Relaxed structures: InGaAs2

In InGaAs2, a fraction x of the In atoms was replaced by Al. Every composition used one cell of 16 atoms with 4 of these sites, and the atoms and the lattice relaxed.

AlInGa2As4 (Pm), relaxed in PBE:
{"group": "Pm", "cell": {"a": 6.796, "b": 4.122, "c": 7.152, "beta": 90.04}, "sites": [["Al", "1b", 0.0013, 0.5, 0.1675], ["As", "1a", 0.1305, 0, 0.3173], ["As", "1a", 0.6074, 0, 0.6654], ["As", "1b", 0.135, 0.5, 0.8498], ["As", "1b", 0.6315, 0.5, 0.1681], ["Ga", "1a", 0.4996, 0, 0.3289], ["Ga", "1b", 0.5001, 0.5, 0.8382], ["In", "1a", 0.9987, 0, 0.6648]]}
